Relaxed structures: HfZrIr2Co2In2

Biaxial strain was applied to HfZrIr2Co2In2 in the (001) plane. Positive strain is tensile. The atoms and the rest of the lattice relaxed, so that the only stress is the imposed one.

HfZrIr2Co2In2 (P-4m2), spin-polarized, relaxed in LDA (our DFT code):
{"group": "P-4m2", "cell": {"a": 4.434, "c": 6.321}, "sites": [["Co", "2g", 0, 0.5, 0.2474], ["Hf", "1a", 0, 0, 0], ["In", "1b", 0.5, 0.5, 0], ["In", "1d", 0, 0, 0.5], ["Ir", "2g", 0, 0.5, 0.7522], ["Zr", "1c", 0.5, 0.5, 0.5]]}

HfZrIr2Co2In2 (P-4m2), spin-polarized, relaxed in r2SCAN (our DFT code):
{"group": "P-4m2", "cell": {"a": 4.527, "c": 6.412}, "sites": [["Co", "2g", 0, 0.5, 0.2472], ["Hf", "1a", 0, 0, 0], ["In", "1b", 0.5, 0.5, 0], ["In", "1d", 0, 0, 0.5], ["Ir", "2g", 0, 0.5, 0.7523], ["Zr", "1c", 0.5, 0.5, 0.5]]}

HfZrIr2Co2In2 (P-4m2), -0.8% biaxial strain in the (001) plane, spin-polarized, relaxed in PBEsol (VASP):
{"group": "P-4m2", "cell": {"a": 4.446, "c": 6.419}, "sites": [["Co", "2g", 0, 0.5, 0.2473], ["Hf", "1a", 0, 0, 0], ["In", "1b", 0.5, 0.5, 0], ["In", "1d", 0, 0, 0.5], ["Ir", "2g", 0, 0.5, 0.7524], ["Zr", "1c", 0.5, 0.5, 0.5]]}

HfZrIr2Co2In2 (P-4m2), -0.8% biaxial strain in the (001) plane, spin-polarized, relaxed in LDA (our DFT code):
{"group": "P-4m2", "cell": {"a": 4.398, "c": 6.408}, "sites": [["Co", "2g", 0, 0.5, 0.2473], ["Hf", "1a", 0, 0, 0], ["In", "1b", 0.5, 0.5, 0], ["In", "1d", 0, 0, 0.5], ["Ir", "2g", 0, 0.5, 0.7522], ["Zr", "1c", 0.5, 0.5, 0.5]]}

HfZrIr2Co2In2 (P-4m2), -0.8% biaxial strain in the (001) plane, spin-polarized, relaxed in r2SCAN (our DFT code):
{"group": "P-4m2", "cell": {"a": 4.491, "c": 6.473}, "sites": [["Co", "2g", 0, 0.5, 0.2472], ["Hf", "1a", 0, 0, 0], ["In", "1b", 0.5, 0.5, 0], ["In", "1d", 0, 0, 0.5], ["Ir", "2g", 0, 0.5, 0.7522], ["Zr", "1c", 0.5, 0.5, 0.5]]}

HfZrIr2Co2In2 (P-4m2), -1.6% biaxial strain in the (001) plane, spin-polarized, relaxed in PBEsol (VASP):
{"group": "P-4m2", "cell": {"a": 4.411, "c": 6.495}, "sites": [["Co", "2g", 0, 0.5, 0.2472], ["Hf", "1a", 0, 0, 0], ["In", "1b", 0.5, 0.5, 0], ["In", "1d", 0, 0, 0.5], ["Ir", "2g", 0, 0.5, 0.7525], ["Zr", "1c", 0.5, 0.5, 0.5]]}

HfZrIr2Co2In2 (P-4m2), -1.6% biaxial strain in the (001) plane, spin-polarized, relaxed in LDA (our DFT code) (doubtful):
{"group": "P-4m2", "cell": {"a": 4.363, "c": 6.511}, "sites": [["Co", "2g", 0, 0.5, 0.2474], ["Hf", "1a", 0, 0, 0], ["In", "1b", 0.5, 0.5, 0], ["In", "1d", 0, 0, 0.5], ["Ir", "2g", 0, 0.5, 0.7523], ["Zr", "1c", 0.5, 0.5, 0.5]]}

HfZrIr2Co2In2 (P-4m2), -1.6% biaxial strain in the (001) plane, spin-polarized, relaxed in r2SCAN (our DFT code):
{"group": "P-4m2", "cell": {"a": 4.455, "c": 6.538}, "sites": [["Co", "2g", 0, 0.5, 0.2471], ["Hf", "1a", 0, 0, 0], ["In", "1b", 0.5, 0.5, 0], ["In", "1d", 0, 0, 0.5], ["Ir", "2g", 0, 0.5, 0.7523], ["Zr", "1c", 0.5, 0.5, 0.5]]}

HfZrIr2Co2In2 (P-4m2), -2.4% biaxial strain in the (001) plane, spin-polarized, relaxed in PBEsol (VASP):
{"group": "P-4m2", "cell": {"a": 4.375, "c": 6.597}, "sites": [["Co", "2g", 0, 0.5, 0.2472], ["Hf", "1a", 0, 0, 0], ["In", "1b", 0.5, 0.5, 0], ["In", "1d", 0, 0, 0.5], ["Ir", "2g", 0, 0.5, 0.7525], ["Zr", "1c", 0.5, 0.5, 0.5]]}

HfZrIr2Co2In2 (P-4m2), -2.4% biaxial strain in the (001) plane, spin-polarized, relaxed in LDA (our DFT code) (doubtful):
{"group": "P-4m2", "cell": {"a": 4.327, "c": 6.669}, "sites": [["Co", "2g", 0, 0.5, 0.2474], ["Hf", "1a", 0, 0, 0], ["In", "1b", 0.5, 0.5, 0], ["In", "1d", 0, 0, 0.5], ["Ir", "2g", 0, 0.5, 0.7523], ["Zr", "1c", 0.5, 0.5, 0.5]]}

HfZrIr2Co2In2 (P-4m2), -2.4% biaxial strain in the (001) plane, spin-polarized, relaxed in r2SCAN (our DFT code):
{"group": "P-4m2", "cell": {"a": 4.418, "c": 6.609}, "sites": [["Co", "2g", 0, 0.5, 0.247], ["Hf", "1a", 0, 0, 0], ["In", "1b", 0.5, 0.5, 0], ["In", "1d", 0, 0, 0.5], ["Ir", "2g", 0, 0.5, 0.7523], ["Zr", "1c", 0.5, 0.5, 0.5]]}

HfZrIr2Co2In2 (P-4m2), -2.4% biaxial strain in the (001) plane, other dimensions held, spin-polarized, relaxed in PBEsol (VASP):
{"group": "P-4m2", "cell": {"a": 4.375, "c": 6.353}, "sites": [["Co", "2g", 0, 0.5, 0.2475], ["Hf", "1a", 0, 0, 0], ["In", "1b", 0.5, 0.5, 0], ["In", "1d", 0, 0, 0.5], ["Ir", "2g", 0, 0.5, 0.7522], ["Zr", "1c", 0.5, 0.5, 0.5]]}

HfZrIr2Co2In2 (P-4m2), -2.4% biaxial strain in the (001) plane, other dimensions held, spin-polarized, relaxed in LDA (our DFT code):
{"group": "P-4m2", "cell": {"a": 4.327, "c": 6.321}, "sites": [["Co", "2g", 0, 0.5, 0.2477], ["Hf", "1a", 0, 0, 0], ["In", "1b", 0.5, 0.5, 0], ["In", "1d", 0, 0, 0.5], ["Ir", "2g", 0, 0.5, 0.752], ["Zr", "1c", 0.5, 0.5, 0.5]]}

HfZrIr2Co2In2 (P-4m2), -2.4% biaxial strain in the (001) plane, other dimensions held, spin-polarized, relaxed in r2SCAN (our DFT code):
{"group": "P-4m2", "cell": {"a": 4.418, "c": 6.412}, "sites": [["Co", "2g", 0, 0.5, 0.2474], ["Hf", "1a", 0, 0, 0], ["In", "1b", 0.5, 0.5, 0], ["In", "1d", 0, 0, 0.5], ["Ir", "2g", 0, 0.5, 0.752], ["Zr", "1c", 0.5, 0.5, 0.5]]}
